Relaxed structures: Zr3HfO8

Biaxial strain was applied to Zr3HfO8 in the (110) plane. Positive strain is tensile. The atoms and the rest of the lattice relaxed, so that the only stress is the imposed one.

Zr3HfO8 (P-4m2), relaxed in PBEsol (GPAW):
{"group": "P-4m2", "cell": {"a": 3.575, "c": 10.318}, "sites": [["Hf", "1a", 0, 0, 0], ["O", "2g", 0, 0.5, 0.1484], ["O", "2g", 0, 0.5, 0.3988], ["O", "2g", 0, 0.5, 0.649], ["O", "2g", 0, 0.5, 0.8988], ["Zr", "1d", 0, 0, 0.5], ["Zr", "2f", 0.5, 0.5, 0.2498]]}

Zr3HfO8 (P-4m2), -1.5% biaxial strain in the (110) plane, relaxed in PBEsol (GPAW):
{"group": "C222", "cell": {"a": 4.98, "b": 5.086, "c": 10.172}, "sites": [["Hf", "2a", 0, 0, 0], ["O", "4k", 0.25, 0.25, 0.1041], ["O", "4k", 0.25, 0.25, 0.354], ["O", "4k", 0.25, 0.25, 0.6041], ["O", "4k", 0.25, 0.25, 0.8545], ["Zr", "2d", 0, 0, 0.5], ["Zr", "4j", 0, 0.5, 0.2499]]}

Zr3HfO8 (P-4m2), +1.5% biaxial strain in the (110) plane, relaxed in PBEsol (GPAW):
{"group": "C222", "cell": {"a": 5.023, "b": 5.132, "c": 10.482}, "sites": [["Hf", "2a", 0, 0, 0], ["O", "4k", 0.25, 0.25, 0.1515], ["O", "4k", 0.25, 0.25, 0.402], ["O", "4k", 0.25, 0.25, 0.6523], ["O", "4k", 0.25, 0.25, 0.902], ["Zr", "2d", 0, 0, 0.5], ["Zr", "4j", 0, 0.5, 0.2498]]}

Zr3HfO8 (P-4m2), +3% biaxial strain in the (110) plane, relaxed in PBEsol (GPAW):
{"group": "C222", "cell": {"a": 4.991, "b": 5.207, "c": 10.637}, "sites": [["Hf", "2a", 0, 0, 0], ["O", "4k", 0.25, 0.25, 0.1546], ["O", "4k", 0.25, 0.25, 0.4053], ["O", "4k", 0.25, 0.25, 0.6555], ["O", "4k", 0.25, 0.25, 0.9052], ["Zr", "2d", 0, 0, 0.5], ["Zr", "4j", 0, 0.5, 0.2497]]}

Zr3HfO8 (P-4m2), +3% biaxial strain in the (110) plane, other dimensions held, relaxed in PBEsol (GPAW):
{"group": "C222", "cell": {"a": 5.056, "b": 5.207, "c": 10.637}, "sites": [["Hf", "2a", 0, 0, 0], ["O", "4k", 0.25, 0.25, 0.1553], ["O", "4k", 0.25, 0.25, 0.406], ["O", "4k", 0.25, 0.25, 0.6563], ["O", "4k", 0.25, 0.25, 0.906], ["Zr", "2d", 0, 0, 0.5], ["Zr", "4j", 0, 0.5, 0.2497]]}
